Relaxed structures: KRbY2Cd2As4

Biaxial strain was applied to KRbY2Cd2As4 in the (001) plane. Positive strain is tensile. Indices refer to the conventional cell of the ordered crystal (Cm). The atoms and the rest of the lattice relaxed, so that the only stress is the imposed one.

KRbY2Cd2As4 (Cm), -1.5% biaxial strain in the (001) plane, relaxed in PBEsol (VASP):
{"group": "Cm", "cell": {"a": 14.747, "b": 4.065, "c": 8.634, "beta": 90.04}, "sites": [["As", "2a", 0.0545, 0, 0.0982], ["As", "2a", 0.2169, 0.5, 0.4487], ["As", "2a", 0.2821, 0, 0.9465], ["As", "2a", 0.4475, 0.5, 0.6033], ["Cd", "2a", 0.0946, 0, 0.4155], ["Cd", "2a", 0.4066, 0.5, 0.9146], ["K", "2a", 0.089, 0.5, 0.7696], ["Rb", "2a", 0.4084, 0, 0.2752], ["Y", "2a", 0.1836, 0.5, 0.1296], ["Y", "2a", 0.3167, 0, 0.6309]]}

KRbY2Cd2As4 (Cm), +1.5% biaxial strain in the (001) plane, relaxed in PBEsol (VASP):
{"group": "Cm", "cell": {"a": 15.196, "b": 4.188, "c": 8.437, "beta": 90.2}, "sites": [["As", "2a", 0.0596, 0, 0.9077], ["As", "2a", 0.213, 0.5, 0.5442], ["As", "2a", 0.2867, 0, 0.0453], ["As", "2a", 0.4424, 0.5, 0.4017], ["Cd", "2a", 0.095, 0, 0.5834], ["Cd", "2a", 0.4067, 0.5, 0.0834], ["K", "2a", 0.0797, 0.5, 0.2332], ["Rb", "2a", 0.4166, 0, 0.7274], ["Y", "2a", 0.1851, 0.5, 0.872], ["Y", "2a", 0.3153, 0, 0.3697]]}

KRbY2Cd2As4 (Cm), +3% biaxial strain in the (001) plane, relaxed in PBEsol (VASP):
{"group": "Cm", "cell": {"a": 15.421, "b": 4.25, "c": 8.336, "beta": 90.29}, "sites": [["As", "2a", 0.0624, 0, 0.9111], ["As", "2a", 0.2106, 0.5, 0.5399], ["As", "2a", 0.2892, 0, 0.0407], ["As", "2a", 0.4395, 0.5, 0.4046], ["Cd", "2a", 0.0951, 0, 0.583], ["Cd", "2a", 0.4068, 0.5, 0.0826], ["K", "2a", 0.074, 0.5, 0.2344], ["Rb", "2a", 0.422, 0, 0.7287], ["Y", "2a", 0.1863, 0.5, 0.8729], ["Y", "2a", 0.314, 0, 0.3701]]}

KRbY2Cd2As4 (Cm), +3% biaxial strain in the (001) plane, other dimensions held, relaxed in PBEsol (VASP):
{"group": "Cm", "cell": {"a": 15.421, "b": 4.25, "c": 8.536, "beta": 90.09}, "sites": [["As", "2a", 0.0615, 0, 0.9076], ["As", "2a", 0.2116, 0.5, 0.5436], ["As", "2a", 0.2882, 0, 0.0446], ["As", "2a", 0.4403, 0.5, 0.4017], ["Cd", "2a", 0.0953, 0, 0.5837], ["Cd", "2a", 0.4066, 0.5, 0.0837], ["K", "2a", 0.077, 0.5, 0.235], ["Rb", "2a", 0.4192, 0, 0.7285], ["Y", "2a", 0.1851, 0.5, 0.8711], ["Y", "2a", 0.3152, 0, 0.3683]]}
